Ir4HgGa3 (P4/mmm)

Ir4HgGa3 was derived from Ir4ZnGa3 (P4/mmm) by replacing Zn by Hg.

r2SCAN: meta-GGA DFT (VASP), gave the structure
HSE06: hybrid DFT (VASP), at the r2SCAN geometry
PBEsol: plane-wave DFT (VASP), relaxed for itself
PET-MAD-S 1.6: machine-learned potential, relaxed for itself

Computing times, on virtual CPUs of a shared Intel Xeon server
Method | k-points | One run
r2SCAN (VASP) | 9×9×6 | 3.1 min on 4 CPUs
PBEsol (VASP) | 9×9×6 | 3.3 min on 1 CPU
SCAN+rVV10 (VASP) | 9×9×6 | 5.3 min on 4 CPUs
SCAN (VASP) | 9×9×6 | 3.4 min on 8 CPUs
HSE06 (VASP) | 8×8×6 | 34 min on 16 CPUs
PET-MAD-S 1.6 | n/a | under 1 s on 1 CPU
One run is the wall time to compute the 8-atom cell from scratch, at fixed geometry with those k-points, plus any analysis of its bands, orbitals and charges, which differs between methods. HSE06 (VASP) takes its exact exchange from every second k-point along each axis.

Optical values are for the mean permittivity over polarisations, from direct transitions, broadened by 0.1 eV or more, and lack excitons, local fields and phonons. They have a k-mesh of their own (14×14×10), which can leave them a few per cent off. Free electrons have Gaussian fillings of 0.2 eV here, and an assumed damping of 0.1 eV. In tests on known metals, the reflectance of orange or red light was typically 5 points off, but up to 30 in coloured ones such as copper and gold. In tests on known crystals, the index and extinction at 193 nm were typically 0.1 off, and at times 0.6. HSE06 tends to make a metal's bands too wide and its moments too large, so a GGA is often nearer to measurement. The density of states is a broadened average over interpolated bands, and can be 20% or more from the value at the Fermi level itself.

The crystal is tetragonal, P4/mmm (No. 123), with a = 4.209 Å, c = 6.688 Å. Its sites are Hg 1a (0, 0, 0); Ga 1b (0, 0, 1/2), 1c (1/2, 1/2, 0), 1d (1/2, 1/2, 1/2); Ir 4i (0, 1/2, 0.274).

At 0 K, PET-MAD-S 1.6 finds no imaginary vibration in a supercell of 64 atoms.

Property | Method and value
Formation energy (eV/atom) | r2SCAN gives −0.147, PBEsol gives −0.136, PET-MAD-S 1.6 gives −0.162
Volume per atom (Å³) | r2SCAN gives 14.81, PBEsol gives 14.63, PET-MAD-S 1.6 gives 14.71
Reflectance at 589 nm (%) | r2SCAN gives 46.6, PBEsol gives 47.8
Refractive index at 589 nm | r2SCAN gives 2.82, PBEsol gives 3.00
Extinction coefficient at 193 nm | r2SCAN gives 2.05, PBEsol gives 2.22
Bulk modulus (GPa) | PET-MAD-S 1.6 gives 203
Density of states at E_F (states/eV per atom) | r2SCAN gives 0.38, HSE06 gives 0.24, PBEsol gives 0.41

It has no band gap in r2SCAN, and the states at the Fermi level are mainly Ir d. It has none in HSE06 either.